Relaxed structures: LaCd2

In LaCd2, a fraction x of the Cd atoms was replaced by Zn. Every composition used one cell of 6 atoms with 4 of these sites, and the atoms and the lattice relaxed.

LaCd2 (P6/mmm), relaxed in r2SCAN (our DFT code):
{"group": "P6/mmm", "cell": {"a": 5.1, "c": 3.56}, "sites": [["Cd", "2d", "1/3", "2/3", 0.5], ["La", "1a", 0, 0, 0]]}

LaCd2 (P6/mmm), relaxed in HSE06 (our DFT code):
{"group": "P6/mmm", "cell": {"a": 5.113, "c": 3.617}, "sites": [["Cd", "2d", "1/3", "2/3", 0.5], ["La", "1a", 0, 0, 0]]}

LaCd2 (P6/mmm), relaxed in HISS (our DFT code):
{"group": "P6/mmm", "cell": {"a": 5.095, "c": 3.664}, "sites": [["Cd", "2d", "1/3", "2/3", 0.5], ["La", "1a", 0, 0, 0]]}

LaCd2 (P6/mmm), relaxed in LDA (CP2K):
{"group": "P6/mmm", "cell": {"a": 5.036, "c": 3.396}, "sites": [["Cd", "2d", "1/3", "2/3", 0.5], ["La", "1a", 0, 0, 0]]}

La2ZnCd3 (P-6m2), relaxed in PBEsol (our DFT code):
{"group": "P-6m2", "cell": {"a": 4.964, "c": 6.855}, "sites": [["Cd", "1b", 0, 0, 0.5], ["Cd", "1c", "1/3", "2/3", 0], ["Cd", "1d", "1/3", "2/3", 0.5], ["La", "2i", "2/3", "1/3", 0.2438], ["Zn", "1a", 0, 0, 0]]}

La2ZnCd3 (P-6m2), relaxed in HSE06 (our DFT code):
{"group": "P-6m2", "cell": {"a": 5.023, "c": 7.223}, "sites": [["Cd", "1b", 0, 0, 0.5], ["Cd", "1c", "1/3", "2/3", 0], ["Cd", "1d", "1/3", "2/3", 0.5], ["La", "2i", "2/3", "1/3", 0.2443], ["Zn", "1a", 0, 0, 0]]}

LaZnCd (P63/mmc), unstable to distortion according to a learned potential, relaxed in PBEsol (our DFT code):
{"group": "P6_3/mmc", "cell": {"a": 4.85, "c": 6.898}, "sites": [["Cd", "2d", "1/3", "2/3", 0.75], ["La", "2a", 0, 0, 0], ["Zn", "2c", "1/3", "2/3", 0.25]]}

LaZnCd (P63/mmc), unstable to distortion according to a learned potential, relaxed in HSE06 (our DFT code):
{"group": "P6_3/mmc", "cell": {"a": 4.921, "c": 7.232}, "sites": [["Cd", "2d", "1/3", "2/3", 0.75], ["La", "2a", 0, 0, 0], ["Zn", "2c", "1/3", "2/3", 0.25]]}

LaZnCd (P63/mmc), unstable to distortion according to a learned potential, relaxed in HISS (our DFT code):
{"group": "P6_3/mmc", "cell": {"a": 4.894, "c": 7.365}, "sites": [["Cd", "2d", "1/3", "2/3", 0.75], ["La", "2a", 0, 0, 0], ["Zn", "2c", "1/3", "2/3", 0.25]]}

LaZnCd (P63/mmc), unstable to distortion according to a learned potential, relaxed in LDA (CP2K):
{"group": "P6_3/mmc", "cell": {"a": 4.777, "c": 7.034}, "sites": [["Cd", "2d", "1/3", "2/3", 0.75], ["La", "2a", 0, 0, 0], ["Zn", "2c", "1/3", "2/3", 0.25]]}

La2Zn3Cd (P-6m2), unstable to distortion according to a learned potential, relaxed in PBEsol (our DFT code):
{"group": "P-6m2", "cell": {"a": 4.718, "c": 7.015}, "sites": [["Cd", "1f", "2/3", "1/3", 0.5], ["La", "2g", 0, 0, 0.2411], ["Zn", "1c", "1/3", "2/3", 0], ["Zn", "1d", "1/3", "2/3", 0.5], ["Zn", "1e", "2/3", "1/3", 0]]}

La2Zn3Cd (P-6m2), unstable to distortion according to a learned potential, relaxed in HSE06 (our DFT code):
{"group": "P-6m2", "cell": {"a": 4.819, "c": 7.231}, "sites": [["Cd", "1f", "2/3", "1/3", 0.5], ["La", "2g", 0, 0, 0.2429], ["Zn", "1c", "1/3", "2/3", 0], ["Zn", "1d", "1/3", "2/3", 0.5], ["Zn", "1e", "2/3", "1/3", 0]]}

LaZn2 (P6/mmm), relaxed in r2SCAN (our DFT code):
{"group": "P6/mmm", "cell": {"a": 4.615, "c": 3.693}, "sites": [["La", "1a", 0, 0, 0], ["Zn", "2d", "1/3", "2/3", 0.5]]}

LaZn2 (P6/mmm), relaxed in PBEsol (our DFT code):
{"group": "P6/mmm", "cell": {"a": 4.597, "c": 3.521}, "sites": [["La", "1a", 0, 0, 0], ["Zn", "2d", "1/3", "2/3", 0.5]]}

LaZn2 (P6/mmm), relaxed in HSE06 (our DFT code):
{"group": "P6/mmm", "cell": {"a": 4.701, "c": 3.637}, "sites": [["La", "1a", 0, 0, 0], ["Zn", "2d", "1/3", "2/3", 0.5]]}

LaZn2 (P6/mmm), relaxed in HISS (our DFT code):
{"group": "P6/mmm", "cell": {"a": 4.668, "c": 3.715}, "sites": [["La", "1a", 0, 0, 0], ["Zn", "2d", "1/3", "2/3", 0.5]]}

LaZn2 (P6/mmm), relaxed in LDA (CP2K):
{"group": "P6/mmm", "cell": {"a": 4.527, "c": 3.575}, "sites": [["La", "1a", 0, 0, 0], ["Zn", "2d", "1/3", "2/3", 0.5]]}
